Relaxed structures: Ge2SSe3

In Ge2SSe3, every Ge atom was replaced by Si or Sn. Each began in the structure of Ge2SSe3, and the atoms and the lattice relaxed within its symmetry.

Ge2SSe3 (C2), relaxed in r2SCAN (our DFT code):
{"group": "C2", "cell": {"a": 10.974, "b": 5.948, "c": 5.848, "beta": 121.07}, "sites": [["Ge", "4c", 0.1236, 0.8718, 0.8784], ["S", "2a", 0, 0.6541, 0], ["Se", "2b", 0, 0.1083, 0.5], ["Se", "4c", 0.2492, 0.622, 0.7586]]}

Ge2SSe3 (C2), relaxed in r2SCAN+D3(BJ)-ATM (our DFT code):
{"group": "C2", "cell": {"a": 10.983, "b": 5.82, "c": 5.736, "beta": 120.44}, "sites": [["Ge", "4c", 0.1235, 0.8714, 0.8785], ["S", "2a", 0, 0.646, 0], ["Se", "2b", 0, 0.116, 0.5], ["Se", "4c", 0.2495, 0.6226, 0.7513]]}

Ge2SSe3 (C2), relaxed in LDA (CP2K):
{"group": "C2", "cell": {"a": 10.986, "b": 5.553, "c": 5.479, "beta": 118.8}, "sites": [["Ge", "4c", 0.1233, 0.8706, 0.8787], ["S", "2a", 0, 0.6299, 0], ["Se", "2b", 0, 0.1323, 0.5], ["Se", "4c", 0.2495, 0.1233, 0.2648]]}

Si2SSe3 (C2), relaxed in r2SCAN (our DFT code):
{"group": "C2", "cell": {"a": 10.62, "b": 5.865, "c": 5.767, "beta": 121.71}, "sites": [["S", "2a", 0, 0.665, 0], ["Se", "2b", 0, 0.0975, 0.5], ["Se", "4c", 0.2492, 0.6224, 0.7698], ["Si", "4c", 0.1229, 0.8714, 0.8786]]}

Si2SSe3 (C2), relaxed in r2SCAN+D3(BJ)-ATM (our DFT code):
{"group": "C2", "cell": {"a": 10.6, "b": 5.766, "c": 5.681, "beta": 121.3}, "sites": [["S", "2a", 0, 0.6585, 0], ["Se", "2b", 0, 0.1036, 0.5], ["Se", "4c", 0.2494, 0.6228, 0.7638], ["Si", "4c", 0.1228, 0.8711, 0.8787]]}

Si2SSe3 (C2), relaxed in LDA (CP2K):
{"group": "C2", "cell": {"a": 10.536, "b": 5.609, "c": 5.529, "beta": 120.53}, "sites": [["S", "2a", 0, 0.6472, 0], ["Se", "2b", 0, 0.1153, 0.5], ["Se", "4c", 0.2498, 0.6232, 0.7519], ["Si", "4c", 0.1227, 0.8706, 0.8791]]}

Sn2SSe3 (C2), relaxed in r2SCAN+D3(BJ)-ATM (our DFT code):
{"group": "C2", "cell": {"a": 12.003, "b": 5.875, "c": 5.817, "beta": 118.12}, "sites": [["S", "2a", 0, 0.6235, 0], ["Se", "2b", 0, 0.142, 0.5], ["Se", "4c", 0.2489, 0.6201, 0.7268], ["Sn", "4c", 0.1238, 0.8721, 0.8768]]}

Sn2SSe3 (C2), relaxed in LDA (CP2K) (doubtful: it relaxed to a cell whose proportions differ from the given one's by over 8%):
{"group": "C2", "cell": {"a": 11.947, "b": 5.608, "c": 5.574, "beta": 116.87}, "sites": [["S", "2a", 0, 0.6078, 0], ["Se", "2b", 0, 0.1589, 0.5], ["Se", "4c", 0.2491, 0.6195, 0.7112], ["Sn", "4c", 0.1236, 0.8721, 0.8762]]}

Si2SSe3 (C2), held on the lattice of Ge2SSe3, relaxed in r2SCAN (our DFT code):
{"group": "C2", "cell": {"a": 10.974, "b": 5.948, "c": 5.848, "beta": 121.07}, "sites": [["S", "2a", 0, 0.6751, 0], ["Se", "2b", 0, 0.0881, 0.5], ["Se", "4c", 0.2488, 0.6218, 0.7792], ["Si", "4c", 0.1228, 0.8716, 0.8785]]}

Si2SSe3 (C2), held on the lattice of Ge2SSe3, relaxed in PBEsol (our DFT code):
{"group": "C2", "cell": {"a": 10.94, "b": 5.804, "c": 5.705, "beta": 120.34}, "sites": [["S", "2a", 0, 0.6639, 0], ["Se", "2b", 0, 0.0999, 0.5], ["Se", "4c", 0.2488, 0.6217, 0.7671], ["Si", "4c", 0.1229, 0.8714, 0.8786]]}

Si2SSe3 (C2), held on the lattice of Ge2SSe3, relaxed in r2SCAN+D3(BJ)-ATM (our DFT code):
{"group": "C2", "cell": {"a": 10.983, "b": 5.82, "c": 5.736, "beta": 120.44}, "sites": [["S", "2a", 0, 0.6674, 0], ["Se", "2b", 0, 0.0959, 0.5], ["Se", "4c", 0.2489, 0.622, 0.7717], ["Si", "4c", 0.1227, 0.8713, 0.8786]]}

Si2SSe3 (C2), held on the lattice of Ge2SSe3, relaxed in LDA (CP2K):
{"group": "C2", "cell": {"a": 10.983, "b": 5.555, "c": 5.481, "beta": 118.82}, "sites": [["S", "2a", 0, 0.6503, 0], ["Se", "2b", 0, 0.1137, 0.5], ["Se", "4c", 0.2496, 0.6223, 0.7541], ["Si", "4c", 0.1226, 0.8707, 0.8787]]}
